Relaxed structures: MgAg

Biaxial strain was applied to MgAg in the (001) plane. Positive strain is tensile. The atoms and the rest of the lattice relaxed, so that the only stress is the imposed one.

MgAg (Pm-3m), -1.5% biaxial strain in the (001) plane, relaxed in PBE (Quantum ESPRESSO):
{"group": "P4/mmm", "cell": {"a": 3.283, "c": 3.393}, "sites": [["Ag", "1a", 0, 0, 0], ["Mg", "1d", 0.5, 0.5, 0.5]]}

MgAg (Pm-3m), +1.5% biaxial strain in the (001) plane, relaxed in PBE (Quantum ESPRESSO):
{"group": "P4/mmm", "cell": {"a": 3.383, "c": 3.271}, "sites": [["Ag", "1a", 0, 0, 0], ["Mg", "1d", 0.5, 0.5, 0.5]]}

MgAg (Pm-3m), +3% biaxial strain in the (001) plane, relaxed in PBE (Quantum ESPRESSO):
{"group": "P4/mmm", "cell": {"a": 3.433, "c": 3.232}, "sites": [["Ag", "1a", 0, 0, 0], ["Mg", "1d", 0.5, 0.5, 0.5]]}

MgAg (Pm-3m), +3% biaxial strain in the (001) plane, other dimensions held, relaxed in PBE (Quantum ESPRESSO):
{"group": "P4/mmm", "cell": {"a": 3.433, "c": 3.333}, "sites": [["Ag", "1a", 0, 0, 0], ["Mg", "1d", 0.5, 0.5, 0.5]]}
